Relaxed structures: TiGeSi

Films of TiGeSi with (010) faces were cut to different thicknesses. Each has the bulk's composition, and bare surfaces. Indices refer to the conventional cell of the ordered crystal (C2/c). The in-plane lattice was held at the bulk's, and all atoms relaxed.

The (010) surface of TiGeSi (C2/c), 4.2 Å film, relaxed in PBEsol (Quantum ESPRESSO):
6
Lattice="4.9471 0.0005 0 -2.3931 4.2461 0 0 0 16.441" pbc="T T F"
Ge 1.916 3.185 6.562
Ti -0.558 3.185 7.195
Si 0.639 1.062 8.243
Si 3.112 1.062 8.198
Ti 1.916 3.185 9.246
Ge -0.558 3.185 9.879

The (010) surface of TiGeSi (C2/c), 8.4 Å film, relaxed in PBEsol (Quantum ESPRESSO):
12
Lattice="4.9471 0.0005 0 -2.3931 4.2461 0 0 0 20.6196" pbc="T T F"
Ge 1.916 3.185 6.622
Ti -0.558 3.185 7.279
Si 3.112 1.062 7.862
Si 0.639 1.062 8.343
Ti 1.916 3.185 9.38
Ge -0.558 3.185 9.978
Ge 3.112 1.062 10.642
Ti 0.639 1.062 11.24
Si 1.916 3.185 12.276
Si -0.558 3.185 12.757
Ti 3.112 1.062 13.341
Ge 0.639 1.062 13.997

The (010) surface of TiGeSi (C2/c), 12.5 Å film, relaxed in PBEsol (Quantum ESPRESSO):
18
Lattice="4.9471 0.0005 0 -2.3931 4.2461 0 0 0 24.7983" pbc="T T F"
Ge 1.916 3.185 6.577
Ti -0.558 3.185 7.268
Si 3.112 1.062 7.881
Si 0.639 1.062 8.332
Ti 1.916 3.185 9.308
Ge -0.558 3.185 9.961
Ge 3.112 1.062 10.655
Ti 0.639 1.062 11.313
Si 1.916 3.185 12.077
Si -0.558 3.185 12.721
Ti 3.112 1.062 13.486
Ge 0.639 1.062 14.143
Ge 1.916 3.185 14.837
Ti -0.558 3.185 15.49
Si 3.112 1.062 16.466
Si 0.639 1.062 16.917
Ti 1.916 3.185 17.53
Ge -0.558 3.185 18.222

The (010) surface of TiGeSi (C2/c), 16.7 Å film, relaxed in PBEsol (Quantum ESPRESSO):
24
Lattice="4.9471 0.0005 0 -2.3931 4.2461 0 0 0 28.977" pbc="T T F"
Ge 1.916 3.185 6.57
Ti -0.558 3.185 7.261
Si 3.112 1.062 7.873
Si 0.639 1.062 8.335
Ti 1.916 3.185 9.308
Ge -0.558 3.185 9.957
Ge 3.112 1.062 10.651
Ti 0.639 1.062 11.324
Si 1.916 3.185 12.087
Si -0.558 3.185 12.72
Ti 3.112 1.062 13.446
Ge 0.639 1.062 14.113
Ge 1.916 3.185 14.864
Ti -0.558 3.185 15.531
Si 3.112 1.062 16.257
Si 0.639 1.062 16.89
Ti 1.916 3.185 17.653
Ge -0.558 3.185 18.326
Ge 3.112 1.062 19.02
Ti 0.639 1.062 19.668
Si 1.916 3.185 20.642
Si -0.558 3.185 21.104
Ti 3.112 1.062 21.715
Ge 0.639 1.062 22.407
